Relaxed structures: RbKO6

In RbKO6, every K atom was replaced by Li, Na or Cs. Each began in the structure of RbKO6, and the atoms and the lattice relaxed within its symmetry.

RbKO6 (C2/m), relaxed in vdW-DF3-opt2 (Quantum ESPRESSO):
{"group": "C2/m", "cell": {"a": 7.475, "b": 5.451, "c": 6.535, "beta": 92.68}, "sites": [["K", "2d", 0, 0.5, 0.5], ["O", "4i", 0.0749, 0.5, 0.9473], ["O", "4i", 0.1393, 0, 0.4066], ["O", "4i", 0.1419, 0, 0.6046], ["Rb", "2a", 0, 0, 0]]}

RbKO6 (C2/m), relaxed in HSE03 (our DFT code):
{"group": "C2/m", "cell": {"a": 7.665, "b": 5.533, "c": 6.733, "beta": 92.62}, "sites": [["K", "2d", 0, 0.5, 0.5], ["O", "4i", 0.0775, 0.5, 0.9671], ["O", "4i", 0.133, 0, 0.4119], ["O", "4i", 0.1348, 0, 0.5991], ["Rb", "2a", 0, 0, 0]]}

RbKO6 (C2/m), relaxed in AM05 (SIESTA):
{"group": "C2/m", "cell": {"a": 7.647, "b": 5.523, "c": 6.743, "beta": 92.85}, "sites": [["K", "2d", 0, 0.5, 0.5], ["O", "4i", 0.0657, 0.5, 0.9385], ["O", "4i", 0.1341, 0, 0.4097], ["O", "4i", 0.1372, 0, 0.6007], ["Rb", "2a", 0, 0, 0]]}

RbLiO6 (C2/m), unstable to distortion according to a learned potential, relaxed in HSE06 (our DFT code):
{"group": "C2/m", "cell": {"a": 6.199, "b": 5.575, "c": 6.837, "beta": 95.68}, "sites": [["Li", "2d", 0, 0.5, 0.5], ["O", "4i", 0.0535, 0.5, 0.9243], ["O", "4i", 0.161, 0, 0.4155], ["O", "4i", 0.1708, 0, 0.6012], ["Rb", "2a", 0, 0, 0]]}

RbNaO6 (C2/m), unstable to distortion according to a learned potential, relaxed in HSE06 (our DFT code):
{"group": "C2/m", "cell": {"a": 6.866, "b": 5.472, "c": 6.757, "beta": 96.37}, "sites": [["Na", "2d", 0, 0.5, 0.5], ["O", "4i", 0.0548, 0.5, 0.9287], ["O", "4i", 0.1418, 0, 0.4122], ["O", "4i", 0.1561, 0, 0.5997], ["Rb", "2a", 0, 0, 0]]}

RbCsO6 (Cmmm), relaxed in vdW-DF3-opt2 (Quantum ESPRESSO):
{"group": "Cmmm", "cell": {"a": 5.781, "b": 8.211, "c": 6.472}, "sites": [["Cs", "2c", 0, 0.5, 0.5], ["O", "4i", 0, 0.4186, 0], ["O", "8n", 0, 0.1284, 0.4003], ["Rb", "2a", 0, 0, 0]]}

RbCsO6 (Cmmm), relaxed in HSE03 (our DFT code):
{"group": "Cmmm", "cell": {"a": 5.847, "b": 8.484, "c": 6.683}, "sites": [["Cs", "2c", 0, 0.5, 0.5], ["O", "4i", 0, 0.4243, 0], ["O", "8n", 0, 0.1215, 0.4059], ["Rb", "2a", 0, 0, 0]]}

RbCsO6 (Cmmm), relaxed in HSE06 (our DFT code):
{"group": "Cmmm", "cell": {"a": 5.841, "b": 8.476, "c": 6.674}, "sites": [["Cs", "2c", 0, 0.5, 0.5], ["O", "4i", 0, 0.4244, 0], ["O", "8n", 0, 0.1215, 0.4057], ["Rb", "2a", 0, 0, 0]]}

RbCsO6 (Cmmm), relaxed in AM05 (SIESTA):
{"group": "Cmmm", "cell": {"a": 5.81, "b": 8.38, "c": 6.566}, "sites": [["Cs", "2c", 0, 0.5, 0.5], ["O", "4i", 0, 0.4206, 0], ["O", "8n", 0, 0.1244, 0.4021], ["Rb", "2a", 0, 0, 0]]}
